Tetragonal IrCuGa4 from first principles

This crystal was built from IrCuAl4 (I422; itself made from Al2Cu by substitution) by replacing Al by Ga.

Method
Structure relaxed by r2SCAN in our DFT code. Relaxed separately: PBEsol (our DFT code).

Computing times, on virtual CPUs of a shared AMD EPYC server
Method | k-points | One run
r2SCAN (our DFT code) | 9×9×9 | 83 s on 1 CPU
PBEsol (our DFT code) | 9×9×9 | 50 s on 1 CPU
rSCAN (GPAW) | 9×9×9 | not given
MS-PBEl (VASP) | 9×9×9 | not given
HSE06 (our DFT code) | 7×7×7 | 2.3 min on 4 CPUs
One run is the wall time to compute the 6-atom cell from scratch, at fixed geometry with those k-points, plus any analysis of its bands, orbitals and charges, which differs between methods.

The plasma energy is the unscreened one, from the bands' slopes on the Fermi surface, which was sampled on a fine grid of its own, and not on the k-mesh. It is not the plasmon's energy, which is shifted by transitions between bands. Among metals that have been measured, Drude fits to optical data mostly come within 10% of such values for simple and noble metals. They are up to about 40% lower for transition metals and their compounds, and lower still for strongly correlated ones. The mean over directions is a root mean square. Spin-orbit coupling can matter with Ir: in tests on metals with 5d elements, it lowered the plasma energy by 5% typically and 17% at most. The resistivity is only the part that phonons cause in a perfect, ordered crystal, by the Boltzmann equation with harmonic phonons and no thermal expansion. In tests, half of 74 compounds measured 1.1 to 2 times r2SCAN's value, or 1.2 to 2.1 times PBEsol's, in part from their defects. A quarter measured more, carbides often several times as much, and a few about a third less than was computed. Spin-orbit coupling is left out, and can matter with Ir: in tests with Ta, W, Re, Ir and Pt, leaving it out put the resistivity 4 to 36% low. The mean over directions is the inverse of the mean conductivity, and is near a polycrystal's value.

Properties
Method | Formation energy (eV/atom) | Volume per atom (Å³) | Resistivity from phonons at 300 K (mean over directions), in μΩ cm | Drude plasma energy (mean over directions), in eV
r2SCAN | −0.217 | 15.38 | 38.2 | 5.85
PBEsol | −0.250 | 15.22 | 29.4 | 5.76

It has no band gap in r2SCAN, and the states at the Fermi level are mainly Ga p and Ir d. It has none in HSE06 either.

Stability
At 0 K, r2SCAN finds no imaginary vibration in a supercell of 384 atoms.

Structure
{"space_group": "I422 (No. 97)", "abc_angstrom": [6.057, 6.057, 5.03], "angles": [90, 90, 90], "sites": [["Ga", "8j", 0.156, 0.344, 0.25], ["Cu", "2b", 0, 0, 0.5], ["Ir", "2a", 0, 0, 0]]}